Relaxed structures: BaV2O6

In BaV2O6, one O atom in 18 (site 1 of 5) was replaced by P or S. All runs used one cell of 27 atoms, in which the atoms and the lattice relaxed.

BaV2O6 (C222), relaxed in PBEsol (our DFT code):
{"group": "C222", "cell": {"a": 8.423, "b": 12.616, "c": 7.882}, "sites": [["Ba", "2a", 0, 0, 0], ["Ba", "4h", 0, 0.1636, 0.5], ["O", "4j", 0, 0.5, 0.2495], ["O", "8l", 0.0929, 0.226, 0.8154], ["O", "8l", 0.1647, 0.0012, 0.7001], ["O", "8l", 0.1704, 0.3389, 0.4126], ["O", "8l", 0.2251, 0.3677, 0.0596], ["V", "4k", 0.25, 0.25, 0.9333], ["V", "8l", 0.1771, 0.4264, 0.2598]]}

BaV2O6 (C222), relaxed in vdW-DF2 (VASP):
{"group": "C222", "cell": {"a": 8.683, "b": 12.934, "c": 8.09}, "sites": [["Ba", "2a", 0, 0, 0], ["Ba", "4h", 0, 0.1653, 0.5], ["O", "4j", 0, 0.5, 0.2434], ["O", "8l", 0.0936, 0.2255, 0.8164], ["O", "8l", 0.1675, 0.0018, 0.7008], ["O", "8l", 0.1677, 0.3404, 0.4131], ["O", "8l", 0.2251, 0.3663, 0.0615], ["V", "4k", 0.25, 0.25, 0.9334], ["V", "8l", 0.1757, 0.4269, 0.2594]]}

BaV2O6 (C222), relaxed in r2SCAN (VASP):
{"group": "C222", "cell": {"a": 8.488, "b": 12.663, "c": 7.931}, "sites": [["Ba", "2a", 0, 0, 0], ["Ba", "4h", 0, 0.1639, 0.5], ["O", "4j", 0, 0.5, 0.2458], ["O", "8l", 0.093, 0.2258, 0.8174], ["O", "8l", 0.1667, 0.0016, 0.7005], ["O", "8l", 0.1685, 0.34, 0.4135], ["O", "8l", 0.2247, 0.3668, 0.0614], ["V", "4k", 0.25, 0.25, 0.9343], ["V", "8l", 0.176, 0.4266, 0.26]]}

P substituting for O (site 1 of 5) in BaV2O6 (C222), 1 in 18, spin-polarized, relaxed in PBEsol (our DFT code):
27
Lattice="4.9388 -6.8956 0 3.8425 6.1752 0 0 0 7.9013" pbc="T T T"
O 6.678 -2.346 0.473
O 2.103 1.625 0.473
V 2.469 -3.448 0.624
O 3.817 -3.392 1.575
O 4.965 2.672 1.575
P 4.391 -0.36 1.816
V 6.317 -1.505 2.032
V 2.464 0.785 2.032
O 1.32 -0.4 2.159
O 7.461 -0.321 2.159
O 6.394 -2.527 3.322
O 2.387 1.807 3.322
Ba 4.592 -4.489 3.894
Ba 4.189 3.768 3.894
O 3.131 -2.361 4.743
O 5.651 1.641 4.743
O 1.566 -0.371 5.488
O 7.215 -0.35 5.488
V 2.901 -1.262 5.934
V 5.881 0.542 5.934
O 4.391 -0.36 6.184
O 5.542 -4.171 6.429
O 3.239 3.451 6.429
V 1.921 3.088 7.358
O 2.387 -1.993 7.48
O 6.394 1.272 7.48
Ba 0 0 7.58

P substituting for O (site 1 of 5) in BaV2O6 (C222), 1 in 18, spin-polarized, relaxed in vdW-DF2 (VASP):
27
Lattice="4.9545 -6.9535 0 4.0712 6.3821 0 0 0 8.0914" pbc="T T T"
O 6.875 -2.277 0.532
O 2.151 1.706 0.532
V 2.477 -3.477 0.596
O 3.858 -3.531 1.563
O 5.168 2.959 1.563
P 4.513 -0.286 1.696
V 6.464 -1.415 2.116
V 2.562 0.843 2.116
O 1.376 -0.352 2.292
O 7.65 -0.22 2.292
O 6.451 -2.456 3.439
O 2.574 1.884 3.439
Ba 4.681 -4.535 4.013
Ba 4.345 3.964 4.013
O 3.173 -2.325 4.806
O 5.853 1.754 4.806
O 1.605 -0.281 5.637
O 7.421 -0.291 5.637
V 2.981 -1.206 6.038
V 6.045 0.635 6.038
O 4.513 -0.286 6.274
O 5.622 -4.077 6.61
O 3.404 3.505 6.61
O 2.487 -1.979 7.62
O 6.538 1.407 7.62
V 2.036 3.191 7.556
Ba 0 0 7.83

P substituting for O (site 1 of 5) in BaV2O6 (C222), 1 in 18, spin-polarized, relaxed in r2SCAN (VASP):
27
Lattice="4.8542 -6.8228 0 3.9849 6.2591 0 0 0 7.9352" pbc="T T T"
O 6.727 -2.242 0.513
O 2.112 1.678 0.513
V 2.427 -3.411 0.585
O 3.782 -3.47 1.532
O 5.057 2.906 1.532
P 4.42 -0.282 1.661
V 6.321 -1.419 2.073
V 2.518 0.855 2.073
O 1.348 -0.303 2.259
O 7.491 -0.261 2.259
O 6.302 -2.442 3.366
O 2.537 1.878 3.366
Ba 4.571 -4.476 3.935
Ba 4.268 3.913 3.935
O 3.089 -2.285 4.72
O 5.75 1.721 4.72
O 1.566 -0.272 5.536
O 7.273 -0.291 5.536
V 2.914 -1.183 5.926
V 5.925 0.619 5.926
O 4.42 -0.282 6.133
O 5.506 -4.005 6.476
O 3.333 3.441 6.476
V 1.992 3.13 7.4
O 2.436 -1.94 7.477
O 6.403 1.376 7.477
Ba 0 0 7.691

S substituting for O (site 1 of 5) in BaV2O6 (C222), 1 in 18, relaxed in PBEsol (our DFT code):
27
Lattice="4.6631 -6.7644 0 4.2192 6.4685 0 0 0 7.8246" pbc="T T T"
Ba 0 0 0.16
O 6.584 -2.091 0.431
O 2.298 1.795 0.431
V 2.332 -3.382 0.504
O 3.405 -4.282 1.397
O 5.478 3.986 1.397
S 4.441 -0.148 1.645
V 6.145 -1.467 2.04
V 2.737 1.171 2.04
O 7.521 -0.674 2.575
O 1.361 0.378 2.575
O 5.756 -2.627 3.101
O 3.126 2.331 3.101
Ba 4.261 -4.632 3.915
Ba 4.622 4.336 3.915
O 3.051 -2.222 4.51
O 5.831 1.926 4.51
V 3.084 -1.27 5.849
O 4.441 -0.148 5.772
V 5.798 0.974 5.849
O 1.579 -0.544 5.901
O 7.303 0.248 5.901
O 5.476 -3.896 6.238
O 3.406 3.6 6.238
V 2.11 3.234 7.173
O 3.247 -2.294 7.277
O 5.636 1.998 7.277

S substituting for O (site 1 of 5) in BaV2O6 (C222), 1 in 18, relaxed in vdW-DF2 (VASP):
27
Lattice="4.7594 -6.8723 0 4.3625 6.6103 0 0 0 8.0055" pbc="T T T"
Ba 0 0 0.123
V 2.38 -3.436 0.5
O 6.762 -2.108 0.491
O 2.36 1.846 0.491
O 3.539 -4.281 1.412
O 5.583 4.019 1.412
S 4.561 -0.131 1.644
V 6.312 -1.424 2.124
V 2.81 1.162 2.124
O 7.707 -0.571 2.624
O 1.415 0.309 2.624
O 5.956 -2.576 3.266
O 3.166 2.314 3.266
Ba 4.429 -4.681 4.007
Ba 4.693 4.42 4.007
O 3.107 -2.23 4.588
O 6.015 1.968 4.588
V 3.135 -1.232 5.939
O 4.561 -0.131 5.885
V 5.986 0.97 5.939
O 1.615 -0.444 5.959
O 7.507 0.182 5.959
O 5.599 -3.937 6.434
O 3.523 3.675 6.434
O 3.224 -2.254 7.426
O 5.898 1.992 7.426
V 2.181 3.305 7.38
